Relaxed structures: MgZnSe2

The amount of Cu in MgZnSe2 was varied, by putting it in place of one Zn atom in cells of 32 and 16 atoms. In each cell the atoms and the lattice relaxed.

Cu substituting for Zn in MgZnSe2 (P63mc), 12.5% Cu, spin-polarized, relaxed in PBE (VASP):
{"group": "P3m1", "cell": {"a": 8.252, "c": 13.632}, "sites": [["Cu", "1a", 0, 0, 0.5008], ["Mg", "1b", "1/3", "2/3", 0.7501], ["Mg", "1c", "2/3", "1/3", 0.2499], ["Mg", "3d", 0.1667, 0.3333, 0.2506], ["Mg", "3d", 0.3303, 0.1651, 0.7502], ["Se", "1a", 0, 0, 0.1827], ["Se", "1a", 0, 0, 0.6798], ["Se", "1b", "1/3", "2/3", 0.9413], ["Se", "1c", "2/3", "1/3", 0.4414], ["Se", "3d", 0.0001, 0.5001, 0.1828], ["Se", "3d", 0.1642, 0.3283, 0.442], ["Se", "3d", 0.3334, 0.1667, 0.9414], ["Se", "3d", 0.5002, 0.0004, 0.6827], ["Zn", "1a", 0, 0, 0.0007], ["Zn", "3d", 0.0014, 0.5007, 0.5008], ["Zn", "3d", 0.5001, 0.0001, 0.0006]]}

Cu substituting for Zn in MgZnSe2 (P63mc), 25% Cu, spin-polarized, relaxed in PBE (VASP):
16
Lattice="4.1279 0 0 -2.064 3.5749 0 0 0 27.043" pbc="T T T"
Zn 0 2.383 0.06
Se 0 2.383 2.539
Mg 2.064 1.192 3.471
Se 2.064 1.192 6.09
Cu 0 2.383 6.713
Se 0 2.383 9.162
Mg 0 0 10.054
Se 0 0 12.673
Zn 0 2.383 13.471
Se 0 2.383 15.956
Mg 2.064 1.192 16.875
Se 2.064 1.192 19.48
Zn 0 2.383 20.288
Se 0 2.383 22.769
Mg 0 0 23.69
Se 0 0 26.292
